Tetragonal MgCo4In3 from first principles

MgCo4In3 was built from MgPd4Zn3 (P4/mmm) by replacing Pd by Co, then replacing Zn by In.

The geometry is from r2SCAN (our DFT code, 500 eV cutoff) under symmetry constraints. Single-point runs followed with PBEsol+SOC (VASP). Values from the hybrid HSE06 (our DFT code) and PBEsol (VASP) follow a separate relaxation.

Computing times, on virtual CPUs of a shared AMD EPYC server
Method | k-points | One run
r2SCAN (our DFT code) | 10×10×5 | 85 s on 1 CPU
r2SCAN (GPAW) | 10×10×5 | not given
PBEsol (VASP) | 10×10×5 | not given
PBEsol+SOC (VASP) | 10×10×5 | not given
TM (VASP) | 10×10×5 | not given
r2SCAN (our DFT code, second run) | 10×10×5 | 35 s on 1 CPU
HSE06 (our DFT code) | 8×8×4 | 61 s on 4 CPUs
One run is the wall time to compute the 8-atom cell from scratch, at fixed geometry with those k-points, plus any analysis of its bands, orbitals and charges, which differs between methods.

The cell's proportions changed by 43% as it relaxed. The properties listed below are for a state with no moment on Co. HSE06 tends to make a metal's bands too wide and its moments too large, so a GGA is often nearer to measurement. The density of states is a broadened average over interpolated bands, and can be 20% or more from the value at the Fermi level itself.

The crystal is tetragonal (P4/mmm). Its primitive cell in extended XYZ format, in Å:
8
Lattice="4.3257 0 0 0 4.3257 0 0 0 6.1208" pbc="T T T"
Mg 0 0 0
In 0 0 3.06
In 2.163 2.163 0
In 2.163 2.163 3.06
Co 0 2.163 1.535
Co 0 2.163 4.586
Co 2.163 0 1.535
Co 2.163 0 4.586

Property | Method and value
Formation energy (eV/atom) | r2SCAN gives 0.204, HSE06 gives 0.326, PBEsol gives 0.065
Volume per atom (Å³) | r2SCAN gives 14.32, HSE06 gives 14.20, PBEsol gives 14.15
Bulk modulus (GPa) | HSE06 gives 144
Density of states at E_F (states/eV per atom) | r2SCAN gives 0.40, HSE06 gives 0.22, PBEsol gives 0.47, PBEsol+SOC gives 0.48
Shear modulus (GPa) | HSE06 gives 89
Debye temperature from elasticity (K) | HSE06 gives 432

It has no band gap in r2SCAN, and the states at the Fermi level are mainly Co d. It has none in HSE06 either. The machine-learned potential MACE-MPA-0 disagrees on the shear modulus, giving 57 GPa. rVV10 in our DFT code disagrees on the shear modulus, giving 66 GPa.

At 0 K, rVV10 in our DFT code finds no imaginary vibration at the zone centre. In r2SCAN it is unstable against its elements.